Relaxed structures: SnGeSSe3

A uniaxial stress strained SnGeSSe3 along [1-100]. Positive strain is tensile. The atoms and the rest of the lattice relaxed, so that the only stress is the imposed one.

SnGeSSe3 (P3m1), relaxed in revPBE+D3(BJ) (SIESTA) (doubtful: it relaxed to a cell whose proportions differ from the given one's by over 8%):
{"group": "P3m1", "cell": {"a": 3.712, "c": 11.314}, "sites": [["Ge", "1b", "1/3", "2/3", 0.4954], ["S", "1a", 0, 0, 0.1411], ["Se", "1a", 0, 0, 0.6282], ["Se", "1c", "2/3", "1/3", 0.3633], ["Se", "1c", "2/3", "1/3", 0.8629], ["Sn", "1b", "1/3", "2/3", 0.009]]}

SnGeSSe3 (P3m1), -1% uniaxial strain along [1-100], relaxed in r2SCAN+D3(BJ) (VASP):
{"group": "Cm", "cell": {"a": 6.291, "b": 3.679, "c": 12.267, "beta": 90.02}, "sites": [["Ge", "2a", 0.0001, 0, 0.5035], ["S", "2a", 0.166, 0.5, 0.8725], ["Se", "2a", 0.1673, 0.5, 0.3832], ["Se", "2a", 0.3329, 0, 0.6233], ["Se", "2a", 0.334, 0, 0.1249], ["Sn", "2a", 0.4997, 0.5, 0.9925]]}

SnGeSSe3 (P3m1), -1% uniaxial strain along [1-100], relaxed in PBE+D3(BJ) (VASP):
{"group": "Cm", "cell": {"a": 6.312, "b": 3.692, "c": 11.892, "beta": 90.07}, "sites": [["Ge", "2a", 0, 0, 0.4969], ["S", "2a", 0.1663, 0.5, 0.1325], ["Se", "2a", 0.167, 0.5, 0.6228], ["Se", "2a", 0.3331, 0, 0.3717], ["Se", "2a", 0.3338, 0, 0.8688], ["Sn", "2a", 0.4998, 0.5, 0.0072]]}

SnGeSSe3 (P3m1), -1% uniaxial strain along [1-100], relaxed in revPBE+D3(BJ) (SIESTA) (doubtful: it relaxed to a cell whose proportions differ from the given one's by over 8%):
{"group": "Cm", "cell": {"a": 6.365, "b": 3.72, "c": 11.383, "beta": 90.27}, "sites": [["Ge", "2a", 0.0002, 0, 0.4956], ["S", "2a", 0.1668, 0.5, 0.1405], ["Se", "2a", 0.1672, 0.5, 0.6281], ["Se", "2a", 0.3329, 0, 0.8632], ["Se", "2a", 0.3333, 0, 0.3638], ["Sn", "2a", 0.4997, 0.5, 0.0088]]}

SnGeSSe3 (P3m1), +1% uniaxial strain along [1-100], relaxed in r2SCAN+D3(BJ) (VASP):
{"group": "Cm", "cell": {"a": 6.418, "b": 3.66, "c": 12.187, "beta": 90.06}, "sites": [["Ge", "2a", 0.0001, 0, 0.5034], ["S", "2a", 0.3327, 0, 0.8725], ["Se", "2a", 0.1661, 0.5, 0.6235], ["Se", "2a", 0.1673, 0.5, 0.1251], ["Se", "2a", 0.334, 0, 0.3828], ["Sn", "2a", 0.4998, 0.5, 0.9926]]}

SnGeSSe3 (P3m1), +1% uniaxial strain along [1-100], relaxed in PBE+D3(BJ) (VASP):
{"group": "Cm", "cell": {"a": 6.439, "b": 3.673, "c": 11.8, "beta": 90.0}, "sites": [["Ge", "2a", 0, 0, 0.4969], ["S", "2a", 0.3328, 0, 0.1327], ["Se", "2a", 0.1663, 0.5, 0.3713], ["Se", "2a", 0.1673, 0.5, 0.8686], ["Se", "2a", 0.3338, 0, 0.6231], ["Sn", "2a", 0.4998, 0.5, 0.0073]]}

SnGeSSe3 (P3m1), +1% uniaxial strain along [1-100], relaxed in revPBE+D3(BJ) (SIESTA) (doubtful: it relaxed to a cell whose proportions differ from the given one's by over 8%):
{"group": "Cm", "cell": {"a": 6.493, "b": 3.702, "c": 11.26, "beta": 90.23}, "sites": [["Ge", "2a", 0.0001, 0, 0.4951], ["S", "2a", 0.3333, 0, 0.1417], ["Se", "2a", 0.1665, 0.5, 0.8629], ["Se", "2a", 0.1665, 0.5, 0.3627], ["Se", "2a", 0.3339, 0, 0.6282], ["Sn", "2a", 0.4997, 0.5, 0.0093]]}

SnGeSSe3 (P3m1), +2% uniaxial strain along [1-100], relaxed in r2SCAN+D3(BJ) (VASP):
{"group": "Cm", "cell": {"a": 6.482, "b": 3.652, "c": 12.147, "beta": 90.14}, "sites": [["Ge", "2a", 0.0001, 0, 0.5036], ["S", "2a", 0.3321, 0, 0.8723], ["Se", "2a", 0.1657, 0.5, 0.6238], ["Se", "2a", 0.168, 0.5, 0.1249], ["Se", "2a", 0.3347, 0, 0.3829], ["Sn", "2a", 0.4995, 0.5, 0.9924]]}

SnGeSSe3 (P3m1), +2% uniaxial strain along [1-100], relaxed in PBE+D3(BJ) (VASP):
{"group": "Cm", "cell": {"a": 6.503, "b": 3.667, "c": 11.724, "beta": 90.01}, "sites": [["Ge", "2a", 0, 0, 0.5031], ["S", "2a", 0.3324, 0, 0.8668], ["Se", "2a", 0.166, 0.5, 0.6291], ["Se", "2a", 0.1678, 0.5, 0.1318], ["Se", "2a", 0.3343, 0, 0.3765], ["Sn", "2a", 0.4996, 0.5, 0.9927]]}

SnGeSSe3 (P3m1), +2% uniaxial strain along [1-100], relaxed in revPBE+D3(BJ) (SIESTA) (doubtful: it relaxed to a cell whose proportions differ from the given one's by over 8%):
{"group": "Cm", "cell": {"a": 6.557, "b": 3.699, "c": 11.148, "beta": 90.43}, "sites": [["Ge", "2a", 0.0002, 0, 0.4951], ["S", "2a", 0.3331, 0, 0.1426], ["Se", "2a", 0.1662, 0.5, 0.362], ["Se", "2a", 0.1662, 0.5, 0.8619], ["Se", "2a", 0.3349, 0, 0.629], ["Sn", "2a", 0.4994, 0.5, 0.0094]]}

SnGeSSe3 (P3m1), +2% uniaxial strain along [1-100], other dimensions held, relaxed in r2SCAN+D3(BJ) (VASP):
{"group": "Cm", "cell": {"a": 6.482, "b": 3.669, "c": 12.228, "beta": 90.0}, "sites": [["Ge", "2a", 0.4984, 0.5, 0.5038], ["S", "2a", 0.3341, 0, 0.8731], ["Se", "2a", 0.1642, 0.5, 0.6232], ["Se", "2a", 0.1687, 0.5, 0.1237], ["Se", "2a", 0.3335, 0, 0.384], ["Sn", "2a", 0.001, 0, 0.9922]]}

SnGeSSe3 (P3m1), +2% uniaxial strain along [1-100], other dimensions held, relaxed in PBE+D3(BJ) (VASP):
{"group": "Cm", "cell": {"a": 6.503, "b": 3.681, "c": 11.851, "beta": 90.0}, "sites": [["Ge", "2a", 0.5, 0.5, 0.5032], ["S", "2a", 0.3326, 0, 0.8682], ["Se", "2a", 0.1659, 0.5, 0.6279], ["Se", "2a", 0.1676, 0.5, 0.1302], ["Se", "2a", 0.3342, 0, 0.3778], ["Sn", "2a", 0.4997, 0.5, 0.9927]]}

SnGeSSe3 (P3m1), +2% uniaxial strain along [1-100], other dimensions held, relaxed in revPBE+D3(BJ) (SIESTA) (doubtful: it relaxed to a cell whose proportions differ from the given one's by over 8%):
{"group": "Cm", "cell": {"a": 6.557, "b": 3.712, "c": 11.316, "beta": 90.0}, "sites": [["Ge", "2a", 0.4998, 0.5, 0.5048], ["S", "2a", 0.3324, 0, 0.8595], ["Se", "2a", 0.1667, 0.5, 0.6363], ["Se", "2a", 0.1678, 0.5, 0.1361], ["Se", "2a", 0.3337, 0, 0.3725], ["Sn", "2a", 0.4997, 0.5, 0.9908]]}
